Crystal record: TiNiCuSi2 (I-4m2)

TiNiCuSi2 was built from ZrNiCuSi2 (I-4m2) by replacing Zr by Ti.

Method
Structure relaxed by r2SCAN in our DFT code. Relaxed separately: the hybrid HSE06 (our DFT code).

Computing times, on virtual CPUs of a shared AMD EPYC server
Method | k-points | One run
r2SCAN (our DFT code) | 10×10×10 | 45 s on 1 CPU
r2SCAN+rVV10 (our DFT code) | 10×10×10 | 30 s on 1 CPU
TM (VASP) | 10×10×10 | not given
HSE06 (our DFT code) | 8×8×8 | 41 s on 4 CPUs
One run is the wall time to compute the 5-atom cell from scratch, at fixed geometry with those k-points, plus any analysis of its bands, orbitals and charges, which differs between methods.

The properties listed below are for a state with no moment on Ni. The plasma energy is the unscreened one, from the bands' slopes on the Fermi surface, which was sampled on a fine grid of its own, and not on the k-mesh. It is not the plasmon's energy, which is shifted by transitions between bands. Among metals that have been measured, Drude fits to optical data mostly come within 10% of such values for simple and noble metals. They are up to about 40% lower for transition metals and their compounds, and lower still for strongly correlated ones. The mean over directions is a root mean square. The resistivity is only the part that phonons cause in a perfect, ordered crystal, by the Boltzmann equation with harmonic phonons and no thermal expansion. In tests, half of 74 compounds measured 1.1 to 2 times r2SCAN's value, or 1.2 to 2.1 times PBEsol's, in part from their defects. A quarter measured more, carbides often several times as much, and a few about a third less than was computed. The mean over directions is the inverse of the mean conductivity, and is near a polycrystal's value. HSE06 tends to make a metal's bands too wide and its moments too large, so a GGA is often nearer to measurement.

Structure
data_TiNiCuSi2
_symmetry_space_group_name_H-M 'I-4m2'
_symmetry_Int_Tables_number 119
_cell_length_a 3.588
_cell_length_b 3.588
_cell_length_c 10.123
_cell_angle_alpha 90
_cell_angle_beta 90
_cell_angle_gamma 90
loop_
_atom_site_label
_atom_site_fract_x
_atom_site_fract_y
_atom_site_fract_z
Si1 0 0 0.3889
Ni1 0.5 0 0.25
Cu1 0 0.5 0.25
Ti1 0 0 0

Stability
At 0 K, r2SCAN finds no imaginary vibration in a supercell of 320 atoms.

Properties
Formation energy (eV/atom): r2SCAN gives −0.499, HSE06 gives −0.497
Volume per atom (Å³): r2SCAN gives 13.03, HSE06 gives 13.00
Resistivity from phonons at 300 K (mean over directions), in μΩ cm: r2SCAN gives 17.2
Drude plasma energy (mean over directions), in eV: r2SCAN gives 4.11

It has no band gap in r2SCAN. It has none in HSE06 either. BLYP in the program VASP disagrees on the formation energy, giving −0.314 eV/atom.